Computed properties of AlB2N2Sb (P3m1)

This crystal was derived from AlB2N2As (P3m1; itself made from BN by substitution) by replacing As by Sb.

How was it computed?
r2SCAN: meta-GGA DFT (VASP), gave the structure
PBEsol: plane-wave DFT (VASP), relaxed for itself
RPA@r2SCAN: random-phase approximation (VASP), at the r2SCAN geometry

Computing times, on virtual CPUs of a shared Intel Xeon server
Method | k-points | One run
r2SCAN (VASP) | 14×14×5 | 2 min on 1 CPU
PBEsol (VASP) | 14×14×5 | 49 s on 1 CPU
OFR2 (VASP) | 14×14×5 | 68 s on 1 CPU
rSCAN (VASP) | 14×14×5 | 2.4 min on 1 CPU
HSE06 (VASP) | 14×14×6 | 14 min on 16 CPUs
RPA@r2SCAN (VASP) | n/a | 27 min on 16 CPUs
One run is the wall time to compute the 6-atom cell from scratch, at fixed geometry with those k-points, plus any analysis of its bands, orbitals and charges, which differs between methods. HSE06 (VASP) takes its exact exchange from every second k-point along each axis. The RPA's time for a cell covers about twenty starts of its program, on the primitive cell and several k-meshes, which count as one run.

A machine-learned potential finds that this structure, once disturbed, distorts and gains at least 263 meV per atom. The RPA's numerical error is about 5 meV per atom in a crystal with a clear gap and 15 in one without, or at times three times that, so it doesn't resolve smaller differences. Optical values are for the mean permittivity over polarisations, from direct transitions, broadened by 0.1 eV or more, and lack excitons, local fields and phonons. They have a k-mesh of their own (28×28×10), which can leave them a few per cent off. Free electrons have Gaussian fillings of 0.2 eV here, and an assumed damping of 0.1 eV. In tests on known metals, the reflectance of orange or red light was typically 5 points off, but up to 30 in coloured ones such as copper and gold.

What does the calculation predict?
Formation energy (eV/atom): r2SCAN gives −0.025, PBEsol gives −0.026, RPA@r2SCAN gives −0.011
Volume per atom (Å³): r2SCAN gives 11.41, PBEsol gives 11.25
Reflectance at 589 nm (%): r2SCAN gives 14.1, PBEsol gives 18.8
Refractive index at 589 nm: r2SCAN gives 1.73, PBEsol gives 1.31

It has no band gap in r2SCAN. It has none in HSE06 either.

What is known of its stability?
At 0 K, the machine-learned potential PET-MAD-S 1.6 finds it unstable against strain.

Where are the atoms?
The crystal is trigonal (P3m1). Its primitive cell in JSON:
{"lattice_angstrom": [[3.1629, 0.0, 0.0], [-1.5815, 2.7392, 0.0], [0.0, 0.0, 7.9005]], "species": ["B", "B", "N", "N", "Al", "Sb"], "fractional": [[0.0, 0.0, 0.9558], [0.3333, 0.6667, 0.3936], [0.6667, 0.3333, 0.9018], [0.3333, 0.6667, 0.5876], [0.6667, 0.3333, 0.6626], [0.0, 0.0, 0.2485]]}